NdCr4B (P6/mmm)

The starting structure is that of ErNi4B (P6/mmm), with Er replaced by Nd, and Ni replaced by Cr.

VASP relaxed the atoms and the lattice in PBE, with PBE PAW potentials (B, Cr_pv, Nd_3), a 520 eV cutoff, Gaussian smearing of 0.1 eV and 6×6×4 k-points along the computed cell's own vectors. The spins are collinear and spin–orbit coupling is left out, so no moment has an orbital part. An atom's moment is the part within a sphere round it, so the atoms' moments needn't add up to the cell's. In a test, a search of spin orders like the one below ended with antiparallel spins for three in four known antiferromagnets, and with parallel ones for seven in eight ferromagnets.

Computing times, on virtual CPUs of a shared Intel Xeon server
Method | k-points | Work | Runs | Total CPU time
PBE (VASP) | 6×6×4 | 1 cell of 12 atoms, relaxed | 7 | 11 h
A total includes any relaxation, mostly from another method's geometry, and further runs for band edges, spin states, other properties or references, whose cells and meshes can differ.

The 4f electrons of Nd are frozen in the core, as in Nd³⁺, so no computed moment includes theirs. By Hund's rules the free ion has 3.27 μB, from spin and orbit together, and a crystal's field can lower that. The PBE formation energy is against the pure elements, each relaxed by the same method, and has no fitted corrections. In a test on known compounds, such values lay typically 0.05 eV per atom from measured enthalpies, and over 0.18 in one case of ten.

The crystal is hexagonal (P6/mmm). Its 12-atom cell in POSCAR format:
NdCr4B
1.0
5.231 0 0
-2.6155 4.5302 0
0 0 7.0693
B Cr Nd
2 8 2
Direct
0.6667 0.3333 0.5
0.3333 0.6667 0.5
0.3333 0.6667 0
0.6667 0.3333 0
0.5 0 0.2789
0.5 0.5 0.2789
0 0.5 0.2789
0.5 0 0.7211
0.5 0.5 0.7211
0 0.5 0.7211
0 0 0.5
0 0 0

Spin moments in μB, without the 4f electrons of Nd, in the same order of atoms:
PBE: 0.00 0.00 0.00 0.00 0.00 0.00 0.00 0.00 0.00 0.00 0.00 0.00

Property | Method and value
Net spin moment of the 12-atom cell, without the 4f electrons of Nd | PBE gives 0.00 μB
Formation energy | PBE gives 0.214 eV/atom
Volume | PBE gives 13.96 Å³ per atom

In PBE the state given has no atom with a moment of 0.1 μB or more, and no gap or one of under 0.1 eV. Its spins started with sizes of 3 μB on Cr. The crystal was first relaxed from a start with parallel spins, and two other patterns of signs were then tried at that geometry. The first state is the one given. The nearest other had no atom with a moment of 0.1 μB or more, with a net moment of 0.00 μB for this cell, and lay within 1 meV per atom of Cr of it, above or below. So small a difference leaves the true order open. The relaxation kept the symmetry of the atoms and their starting spins. Any distortions of under 0.02 Å were then averaged out.

As the formation energy is positive, the crystal is unstable against its elements in this method.